CoCu3Al3 (R3m)

The starting structure is that of Cu (Fm-3m), with 3/7 of the Cu replaced by Al and 1/7 of the Cu replaced by Co in one ordered arrangement.

Structure relaxed by PBEsol in the program VASP. Relaxed separately: the machine-learned potential MACE-MPA-0.

Computing times, on virtual CPUs of a shared server
Method | k-points | One run
PBEsol (VASP) | 16×16×16 | 4.7 min on 16 CPUs
MACE-MPA-0 | n/a | under 1 s on 1 CPU
One run is the wall time to compute the 7-atom cell from scratch, at fixed geometry with those k-points, plus any analysis of its bands, orbitals and charges, which differs between methods.

The density of states is a broadened average over interpolated bands, and can be 20% or more from the value at the Fermi level itself. The spins were started parallel, and another order may lie lower.

data_CoCu3Al3
_symmetry_space_group_name_H-M 'R3m'
_symmetry_Int_Tables_number 160
_cell_length_a 2.693
_cell_length_b 2.693
_cell_length_c 42.182
_cell_angle_alpha 90
_cell_angle_beta 90
_cell_angle_gamma 120
loop_
_atom_site_label
_atom_site_fract_x
_atom_site_fract_y
_atom_site_fract_z
Al1 0 0 0.4312
Al2 0 0 0.8536
Al3 0 0 0.2861
Co1 0 0 0.1425
Cu1 0 0 0.0011
Cu2 0 0 0.7153
Cu3 0 0 0.5702

Property | Method and value
Formation energy (eV/atom) | PBEsol gives −0.135, MACE-MPA-0 gives −0.141
Spin moment per atom (μB) | PBEsol gives 0.08
Volume per atom (Å³) | PBEsol gives 12.62, MACE-MPA-0 gives 12.94
Bulk modulus (GPa) | MACE-MPA-0 gives 114
Density of states at E_F (states/eV per atom) | PBEsol gives 0.50

It has no band gap in PBEsol. The force field EAM disagrees on the volume per atom, giving 13.86 Å³.

At 0 K, MACE-MPA-0 finds no imaginary vibration at the zone centre.